Relaxed structures: In2Ga2P3As

In In2Ga2P3As, every In atom was replaced by Al or Sb. Each began in the structure of In2Ga2P3As, and the atoms and the lattice relaxed within its symmetry.

In2Ga2P3As (Pm), relaxed in PBE (VASP):
{"group": "Pm", "cell": {"a": 6.726, "b": 4.063, "c": 7.092, "beta": 90.14}, "sites": [["As", "1a", 0.858, 0, 0.6501], ["Ga", "1a", 0.0037, 0, 0.3312], ["Ga", "1a", 0.4883, 0, 0.6619], ["In", "1b", 0.0047, 0.5, 0.8362], ["In", "1b", 0.5042, 0.5, 0.1715], ["P", "1a", 0.361, 0, 0.3461], ["P", "1b", 0.3871, 0.5, 0.8227], ["P", "1b", 0.889, 0.5, 0.1803]]}

In2Ga2P3As (Pm), relaxed in r2SCAN (GPAW):
{"group": "Pm", "cell": {"a": 6.668, "b": 4.027, "c": 7.026, "beta": 90.1}, "sites": [["As", "1a", 0.8585, 0, 0.6506], ["Ga", "1a", 0.0029, 0, 0.3318], ["Ga", "1a", 0.4899, 0, 0.6623], ["In", "1b", 0.0047, 0.5, 0.8354], ["In", "1b", 0.5039, 0.5, 0.1715], ["P", "1a", 0.3612, 0, 0.3459], ["P", "1b", 0.3867, 0.5, 0.8233], ["P", "1b", 0.8881, 0.5, 0.1793]]}

Al2Ga2P3As (Pm), relaxed in PBEsol (ABINIT):
{"group": "Pm", "cell": {"a": 6.399, "b": 3.888, "c": 6.728, "beta": 90.03}, "sites": [["Al", "1b", 0.0034, 0.5, 0.1596], ["Al", "1b", 0.502, 0.5, 0.833], ["As", "1a", 0.8725, 0, 0.3342], ["Ga", "1a", 0.0041, 0, 0.6732], ["Ga", "1a", 0.4903, 0, 0.3344], ["P", "1a", 0.3749, 0, 0.6689], ["P", "1b", 0.3741, 0.5, 0.1651], ["P", "1b", 0.8747, 0.5, 0.8315]]}

Al2Ga2P3As (Pm), relaxed in PBE (VASP):
{"group": "Pm", "cell": {"a": 6.457, "b": 3.926, "c": 6.792, "beta": 90.03}, "sites": [["Al", "1b", 0.0037, 0.5, 0.1589], ["Al", "1b", 0.502, 0.5, 0.8332], ["As", "1a", 0.8736, 0, 0.3333], ["Ga", "1a", 0.0042, 0, 0.674], ["Ga", "1a", 0.4898, 0, 0.3339], ["P", "1a", 0.3761, 0, 0.6702], ["P", "1b", 0.373, 0.5, 0.1637], ["P", "1b", 0.8737, 0.5, 0.8329]]}

Al2Ga2P3As (Pm), relaxed in r2SCAN (GPAW):
{"group": "Pm", "cell": {"a": 6.421, "b": 3.903, "c": 6.75, "beta": 90.05}, "sites": [["Al", "1b", 0.0034, 0.5, 0.1599], ["Al", "1b", 0.5017, 0.5, 0.8331], ["As", "1a", 0.8735, 0, 0.3333], ["Ga", "1a", 0.0036, 0, 0.6727], ["Ga", "1a", 0.4914, 0, 0.3341], ["P", "1a", 0.3758, 0, 0.6699], ["P", "1b", 0.373, 0.5, 0.1639], ["P", "1b", 0.8735, 0.5, 0.8331]]}

Sb2Ga2P3As (Pm), unstable to distortion according to a learned potential, relaxed in PBE (VASP):
{"group": "Pm", "cell": {"a": 6.372, "b": 3.867, "c": 9.187, "beta": 96.69}, "sites": [["As", "1a", 0.8906, 0, 0.6191], ["Ga", "1a", 0.4984, 0, 0.6361], ["Ga", "1a", 0.9722, 0, 0.3574], ["P", "1a", 0.3563, 0, 0.3795], ["P", "1b", 0.4367, 0.5, 0.7709], ["P", "1b", 0.8516, 0.5, 0.226], ["Sb", "1b", 0.0424, 0.5, 0.8029], ["Sb", "1b", 0.4479, 0.5, 0.2081]]}

Sb2Ga2P3As (Pm), unstable to distortion according to a learned potential, relaxed in r2SCAN (GPAW):
{"group": "Pm", "cell": {"a": 6.323, "b": 3.836, "c": 9.124, "beta": 97.53}, "sites": [["As", "1a", 0.8946, 0, 0.6198], ["Ga", "1a", 0.5039, 0, 0.6356], ["Ga", "1a", 0.9684, 0, 0.3586], ["P", "1a", 0.3539, 0, 0.3787], ["P", "1b", 0.4413, 0.5, 0.7708], ["P", "1b", 0.8437, 0.5, 0.2262], ["Sb", "1b", 0.0491, 0.5, 0.8023], ["Sb", "1b", 0.4412, 0.5, 0.2078]]}
